Relaxed structures: LuBiO4

Films of LuBiO4 with (010) faces were cut to different thicknesses. Each has the bulk's composition, and bare surfaces. Indices refer to the conventional cell of the ordered crystal (C2/c). The in-plane lattice was held at the bulk's, and all atoms relaxed.

LuBiO4 (C2/c), relaxed in HSE06:
{"group": "C2/c", "cell": {"a": 7.194, "b": 11.014, "c": 5.188, "beta": 132.12}, "sites": [["Bi", "4e", 0, 0.3924, 0.25], ["Lu", "4e", 0, 0.1338, 0.75], ["O", "8f", 0.1808, 0.2829, 0.1713], ["O", "8f", 0.2489, 0.0288, 0.2702]]}

LuBiO4 (C2/c), relaxed in r2SCAN+D4:
{"group": "C2/c", "cell": {"a": 7.158, "b": 10.942, "c": 5.192, "beta": 131.88}, "sites": [["Bi", "4e", 0, 0.393, 0.25], ["Lu", "4e", 0, 0.1337, 0.75], ["O", "8f", 0.1832, 0.2803, 0.1729], ["O", "8f", 0.2477, 0.0277, 0.2611]]}

The (010) surface of LuBiO4 (C2/c), 5.5 Å film, relaxed in HSE06:
12
Lattice="5.3525 0.025 0 -0.3906 5.1709 0 0 0 17.883" pbc="T T F"
O 3.865 2.777 6.568
O 0.901 5.004 6.568
Bi 2.383 3.891 7.276
Lu -0.098 1.293 7.756
O 3.63 0.108 8.442
O 1.527 2.503 8.442
O 0.954 0.095 9.441
O 4.204 2.515 9.441
Lu 2.579 1.305 10.127
Bi -0.293 3.878 10.607
O 1.189 2.765 11.315
O 3.577 5.016 11.315

The (010) surface of LuBiO4 (C2/c), 5.5 Å film, relaxed in PBEsol:
12
Lattice="5.3505 0.0006 0 -0.4141 5.1811 0 0 0 17.883" pbc="T T F"
O 3.866 2.744 6.582
O 0.863 5.028 6.582
Bi 2.365 3.886 7.3
Lu -0.104 1.295 7.742
O 3.65 0.1 8.484
O 1.494 2.491 8.484
O 0.975 0.1 9.399
O 4.169 2.491 9.399
Lu 2.572 1.296 10.141
Bi -0.311 3.886 10.583
O 1.191 2.744 11.3
O 3.539 5.028 11.3

The (010) surface of LuBiO4 (C2/c), 5.5 Å film, relaxed in r2SCAN:
12
Lattice="5.3618 0.0014 0 -0.4141 5.1849 0 0 0 17.883" pbc="T T F"
O 3.876 2.751 6.58
O 0.864 5.028 6.58
Bi 2.37 3.889 7.273
Lu -0.104 1.296 7.754
O 3.641 0.096 8.46
O 1.514 2.498 8.46
O 0.96 0.095 9.423
O 4.195 2.498 9.423
Lu 2.577 1.297 10.129
Bi -0.311 3.889 10.61
O 1.195 2.75 11.303
O 3.545 5.028 11.303

The (010) surface of LuBiO4 (C2/c), 5.5 Å film, relaxed in r2SCAN+D4:
12
Lattice="5.3458 0.0059 0 -0.4086 5.1749 0 0 0 17.883" pbc="T T F"
O 3.868 2.745 6.58
O 0.865 5.023 6.58
Bi 2.366 3.884 7.279
Lu -0.102 1.294 7.749
O 3.634 0.097 8.464
O 1.508 2.496 8.464
O 0.961 0.094 9.419
O 4.181 2.499 9.419
Lu 2.571 1.297 10.134
Bi -0.306 3.881 10.604
O 1.195 2.742 11.303
O 3.538 5.026 11.303

The (010) surface of LuBiO4 (C2/c), 10.9 Å film, relaxed in HSE06:
24
Lattice="5.3525 0.025 0 -0.3906 5.1709 0 0 0 23.3452" pbc="T T F"
O 3.832 2.765 6.513
O 0.934 5.016 6.513
Bi 2.383 3.891 7.274
Lu -0.098 1.293 7.686
O 3.655 0.09 8.454
O 1.502 2.521 8.454
O 0.953 0.07 9.32
O 4.205 2.54 9.32
Lu 2.579 1.305 10.164
Bi -0.293 3.878 10.508
O 1.149 2.685 11.325
O 3.618 5.097 11.325
O 1.344 0.099 12.02
O 3.813 2.511 12.02
Bi -0.098 1.293 12.838
Lu 2.383 3.891 13.182
O 0.757 2.656 14.025
O 4.009 5.125 14.025
O 3.46 2.675 14.891
O 1.306 5.106 14.891
Lu -0.293 3.878 15.659
Bi 2.579 1.305 16.072
O 4.028 0.179 16.832
O 1.13 2.431 16.832

The (010) surface of LuBiO4 (C2/c), 10.9 Å film, relaxed in PBEsol:
24
Lattice="5.3505 0.0006 0 -0.4141 5.1811 0 0 0 23.3452" pbc="T T F"
O 3.823 2.728 6.54
O 0.907 5.044 6.54
Bi 2.365 3.886 7.315
Lu -0.104 1.295 7.704
O 3.681 0.076 8.523
O 1.463 2.515 8.523
O 0.974 0.081 9.298
O 4.17 2.51 9.298
Lu 2.572 1.296 10.187
Bi -0.311 3.886 10.513
O 1.157 2.649 11.348
O 3.572 5.123 11.348
O 1.364 0.058 11.998
O 3.779 2.533 11.998
Bi -0.104 1.295 12.832
Lu 2.365 3.886 13.158
O 0.767 2.672 14.047
O 3.963 5.1 14.047
O 3.474 2.667 14.822
O 1.256 5.105 14.822
Lu -0.311 3.886 15.642
Bi 2.572 1.296 16.03
O 4.03 0.137 16.805
O 1.114 2.454 16.805

The (010) surface of LuBiO4 (C2/c), 10.9 Å film, relaxed in r2SCAN:
24
Lattice="5.3618 0.0014 0 -0.4141 5.1849 0 0 0 23.3452" pbc="T T F"
O 3.837 2.736 6.527
O 0.904 5.043 6.527
Bi 2.37 3.889 7.279
Lu -0.104 1.296 7.696
O 3.671 0.073 8.486
O 1.484 2.521 8.486
O 0.961 0.079 9.309
O 4.194 2.515 9.309
Lu 2.577 1.297 10.175
Bi -0.311 3.889 10.516
O 1.152 2.66 11.333
O 3.588 5.119 11.333
O 1.359 0.067 12.012
O 3.796 2.527 12.012
Bi -0.104 1.296 12.829
Lu 2.37 3.889 13.17
O 0.754 2.672 14.036
O 3.987 5.107 14.036
O 3.464 2.666 14.859
O 1.277 5.113 14.859
Lu -0.311 3.889 15.649
Bi 2.577 1.297 16.066
O 4.044 0.144 16.818
O 1.111 2.45 16.818

The (010) surface of LuBiO4 (C2/c), 10.9 Å film, relaxed in r2SCAN+D4:
24
Lattice="5.3458 0.0059 0 -0.4086 5.1749 0 0 0 23.3452" pbc="T T F"
O 3.828 2.73 6.536
O 0.905 5.039 6.536
Bi 2.366 3.884 7.293
Lu -0.102 1.294 7.7
O 3.664 0.074 8.498
O 1.477 2.52 8.498
O 0.962 0.08 9.312
O 4.18 2.514 9.312
Lu 2.571 1.297 10.184
Bi -0.306 3.881 10.514
O 1.152 2.658 11.337
O 3.581 5.11 11.337
O 1.357 0.071 12.009
O 3.785 2.523 12.009
Bi -0.102 1.294 12.831
Lu 2.366 3.884 13.162
O 0.758 2.667 14.033
O 3.975 5.101 14.033
O 3.46 2.661 14.847
O 1.273 5.107 14.847
Lu -0.306 3.881 15.645
Bi 2.571 1.297 16.052
O 4.032 0.142 16.809
O 1.109 2.451 16.809

The (010) surface of LuBiO4 (C2/c), 16.4 Å film, relaxed in HSE06:
36
Lattice="5.3525 0.025 0 -0.3906 5.1709 0 0 0 28.8073" pbc="T T F"
O 3.833 2.766 6.488
O 0.934 5.015 6.488
Bi 2.383 3.891 7.249
Lu -0.098 1.293 7.663
O 3.652 0.092 8.429
O 1.505 2.518 8.429
O 0.947 0.069 9.296
O 4.21 2.541 9.296
Lu 2.579 1.305 10.134
Bi -0.293 3.878 10.492
O 1.17 2.697 11.312
O 3.597 5.084 11.312
O 1.313 0.095 11.981
O 3.844 2.516 11.981
Bi -0.098 1.293 12.839
Lu 2.383 3.891 13.12
O 0.774 2.638 14.04
O 3.992 5.143 14.04
O 3.451 2.651 14.767
O 1.316 5.131 14.767
Lu -0.293 3.878 15.687
Bi 2.579 1.305 15.969
O 3.989 0.107 16.827
O 1.168 2.503 16.827
O 3.846 2.71 17.495
O 0.921 5.072 17.495
Bi 2.383 3.891 18.315
Lu -0.098 1.293 18.674
O 3.624 0.082 19.512
O 1.534 2.529 19.512
O 0.976 0.08 20.378
O 4.181 2.531 20.378
Lu 2.579 1.305 21.144
Bi -0.293 3.878 21.559
O 1.157 2.754 22.319
O 3.61 5.028 22.319

The (010) surface of LuBiO4 (C2/c), 16.4 Å film, relaxed in PBEsol:
36
Lattice="5.3505 0.0006 0 -0.4141 5.1811 0 0 0 28.8073" pbc="T T F"
O 3.821 2.728 6.537
O 0.908 5.044 6.537
Bi 2.365 3.886 7.315
Lu -0.104 1.295 7.702
O 3.679 0.078 8.523
O 1.464 2.513 8.523
O 0.971 0.08 9.293
O 4.172 2.511 9.293
Lu 2.572 1.296 10.184
Bi -0.311 3.886 10.516
O 1.172 2.655 11.359
O 3.557 5.117 11.359
O 1.334 0.05 11.977
O 3.809 2.541 11.977
Bi -0.104 1.295 12.848
Lu 2.365 3.886 13.129
O 0.787 2.647 14.086
O 3.942 5.126 14.086
O 3.463 2.647 14.721
O 1.267 5.125 14.721
Lu -0.311 3.886 15.678
Bi 2.572 1.296 15.959
O 4.01 0.05 16.83
O 1.134 2.541 16.83
O 3.848 2.655 17.448
O 0.882 5.117 17.448
Bi 2.365 3.886 18.291
Lu -0.104 1.295 18.623
O 3.647 0.08 19.515
O 1.497 2.511 19.515
O 1.004 0.078 20.285
O 4.139 2.513 20.285
Lu 2.572 1.296 21.105
Bi -0.311 3.886 21.492
O 1.146 2.728 22.27
O 3.583 5.044 22.27

The (010) surface of LuBiO4 (C2/c), 16.4 Å film, relaxed in r2SCAN:
36
Lattice="5.3618 0.0014 0 -0.4141 5.1849 0 0 0 28.8073" pbc="T T F"
O 3.836 2.737 6.511
O 0.905 5.042 6.511
Bi 2.37 3.889 7.264
Lu -0.104 1.296 7.681
O 3.669 0.076 8.471
O 1.486 2.518 8.471
O 0.957 0.077 9.291
O 4.197 2.517 9.291
Lu 2.577 1.297 10.154
Bi -0.311 3.889 10.507
O 1.168 2.666 11.33
O 3.572 5.113 11.33
O 1.329 0.058 11.979
O 3.826 2.536 11.979
Bi -0.104 1.296 12.832
Lu 2.37 3.889 13.127
O 0.772 2.647 14.062
O 3.969 5.131 14.062
O 3.453 2.648 14.746
O 1.288 5.131 14.746
Lu -0.311 3.889 15.68
Bi 2.577 1.297 15.975
O 4.01 0.059 16.828
O 1.145 2.535 16.828
O 3.849 2.666 17.477
O 0.891 5.112 17.477
Bi 2.37 3.889 18.3
Lu -0.104 1.296 18.653
O 3.638 0.077 19.517
O 1.517 2.516 19.517
O 0.988 0.075 20.337
O 4.167 2.519 20.337
Lu 2.577 1.297 21.126
Bi -0.311 3.889 21.543
O 1.155 2.736 22.296
O 3.586 5.042 22.296

The (010) surface of LuBiO4 (C2/c), 16.4 Å film, relaxed in r2SCAN+D4:
36
Lattice="5.3458 0.0059 0 -0.4086 5.1749 0 0 0 28.8073" pbc="T T F"
O 3.827 2.731 6.529
O 0.905 5.038 6.529
Bi 2.366 3.884 7.287
Lu -0.102 1.294 7.694
O 3.662 0.076 8.492
O 1.479 2.517 8.492
O 0.958 0.077 9.303
O 4.183 2.516 9.303
Lu 2.571 1.297 10.172
Bi -0.306 3.881 10.514
O 1.169 2.664 11.343
O 3.564 5.105 11.343
O 1.326 0.061 11.985
O 3.816 2.532 11.985
Bi -0.102 1.294 12.843
Lu 2.366 3.884 13.127
O 0.776 2.642 14.068
O 3.957 5.126 14.068
O 3.449 2.645 14.739
O 1.284 5.123 14.739
Lu -0.306 3.881 15.68
Bi 2.571 1.297 15.964
O 3.999 0.064 16.822
O 1.143 2.529 16.822
O 3.842 2.667 17.465
O 0.891 5.102 17.465
Bi 2.366 3.884 18.293
Lu -0.102 1.294 18.635
O 3.631 0.08 19.504
O 1.51 2.513 19.504
O 0.989 0.073 20.315
O 4.152 2.52 20.315
Lu 2.571 1.297 21.113
Bi -0.306 3.881 21.52
O 1.155 2.728 22.278
O 3.578 5.041 22.278
